Computed properties of BaCoRhAsP (C222)

This crystal was modelled from BaIrRhP2 (I-4m2) by replacing Ir by Co, then making a 1 + 1 superlattice of P and As (110) planes.

VASP relaxed the cell in r2SCAN, with PBE PAW potentials (P, Co, As, Rh_pv, Ba_sv_GW), a 520 eV cutoff, Gaussian smearing of 0.1 eV. A copy was also relaxed with PBEsol (GPAW) and the machine-learned potential PET-OMat-S.

Computing times, on virtual CPUs of a shared Intel Xeon server
Method | k-points | One run
r2SCAN (VASP) | 6×6×6 | not given
r2SCAN (GPAW) | 6×6×6 | 9.9 min on 8 CPUs
PBEsol (GPAW) | 6×6×6 | 2 min on 8 CPUs
OFR2 (VASP) | 6×6×6 | not given
PET-OMat-S | n/a | under 1 s on 1 CPU
PBEsol+DMFT (w2dynamics) | 8×6×8 | not given
One run is the wall time to compute the 10-atom cell from scratch, at fixed geometry with those k-points, plus any analysis of its bands, orbitals and charges, which differs between methods. DMFT's k-points and times are for primitive cells, which can have fewer atoms, and one run covers its bands and all the iterations of its loop.

The properties listed below are for a state with no moment on Co. The formation energy's elemental references include orthorhombic P. The density of states is a broadened average over interpolated bands, and can be 20% or more from the value at the Fermi level itself. The k-mesh alone can make changes of about 3% in the density of states, so its trend here is hardly resolved.

The crystal is orthorhombic (C222). Its primitive cell in fractional coordinates:
a, b, c = 5.512, 5.522, 7.018 Å; α, β, γ = 90°, 113.12°, 90°
As 0.3554 0 0.7109
As 0.6446 0 0.2891
P 0.8425 0.5 0.685
P 0.1575 0.5 0.315
Rh 0.5 0.7457 0.5
Rh 0 0.2543 0.5
Ba 0 0 0
Ba 0.5 0.5 0
Co 0 0.7443 0.5
Co 0.5 0.2557 0.5

Property | Method and value
Formation energy (eV/atom) | r2SCAN gives −0.855, PBEsol gives −0.803, PET-OMat-S gives −0.784
Volume per atom (Å³) | r2SCAN gives 19.65, PBEsol gives 19.18, PET-OMat-S gives 20.13
Bulk modulus (GPa) | PET-OMat-S gives 66
Density of states within 0.4 eV of E_F (states/eV per atom) | r2SCAN gives 0.74, PBEsol gives 0.76

It has no band gap in r2SCAN, and the states at the Fermi level are mainly Co d and Rh d. Dynamical mean-field theory (PBEsol+DMFT in w2dynamics; U = 7.3 eV and J = 0.88 eV on Co d; U = 4.5 eV and J = 0.67 eV on Rh d; a static U of 2 eV on As p and 2 eV on P p) describes the paramagnet at 600 K. Such results depend on U and J, and some true Mott insulators stay metals. The paramagnet is a Fermi liquid. It has a mass enhancement of 1.3 and no large unscreened d moment.

At 0 K, PET-OMat-S finds no imaginary vibration in a supercell of 80 atoms.